Computed properties of TiMo2SnS8 (C2/m)

The starting structure is that of SnS2 (Fd-3m), with 1/2 of the Sn replaced by Mo and 1/4 of the Sn replaced by Ti in one ordered arrangement.

The DFT code relaxed the cell in PBEsol, with the DFT code's soft PAW datasets, plane waves to 420 eV, Gaussian smearing of 0.1 eV. A copy was also relaxed with the machine-learned potential MACE-MPA-0.

Computing times, on virtual CPUs of a shared Intel Xeon (Granite Rapids) server
Method | k-points | One run
PBEsol | 6×6×5 | 2.2 min on 1 CPU
r2SCAN | 6×6×5 | 71 s on 1 CPU
MACE-MPA-0 | n/a | under 1 s on 1 CPU
One run is the wall time to compute the 12-atom cell from scratch, at fixed geometry with those k-points, plus any analysis of its bands, orbitals and charges, which differs between methods.

A machine-learned potential finds that this structure, once disturbed, distorts and gains at least 13 meV per atom. The density of states is a broadened average over interpolated bands, and can be 20% or more from the value at the Fermi level itself. The formation energy's elemental references include the S8 molecule. The k-mesh alone can make changes of about 3% in the density of states, so its trend here is hardly resolved.

Property | PBEsol | MACE-MPA-0
Formation energy (eV/atom) | −0.744 | −0.671
Volume per atom (Å³) | 19.54 | 20.63
Bulk modulus (GPa) | 46 | 45
Density of states within 0.4 eV of E_F (states/eV per atom) | 0.47 | n/a

It has no band gap in PBEsol, and the states at the Fermi level are mainly S p and Mo d. The tight-binding model GFN1-xTB disagrees on the density of states within 0.4 eV of E_F, giving 0.67 states/eV per atom.

At 0 K, PBEsol finds it unstable, with imaginary vibration at the zone centre (down to 48i cm⁻¹).

The crystal is monoclinic (C2/m). Its primitive cell in POSCAR format:
TiMo2SnS8
1.0
5.7229 -3.2306 -0.0043
5.7229 3.2306 -0.0043
-3.7616 0 6.3442
S Ti Mo Sn
8 1 2 1
Direct
0.242 0.242 0.7362
0.2726 0.7446 0.2757
0.2603 0.2603 0.2664
0.7446 0.2726 0.2757
0.758 0.758 0.2638
0.7274 0.2554 0.7243
0.7397 0.7397 0.7336
0.2554 0.7274 0.7243
0 0 0.5
0 0.5 0.5
0.5 0 0.5
0 0 0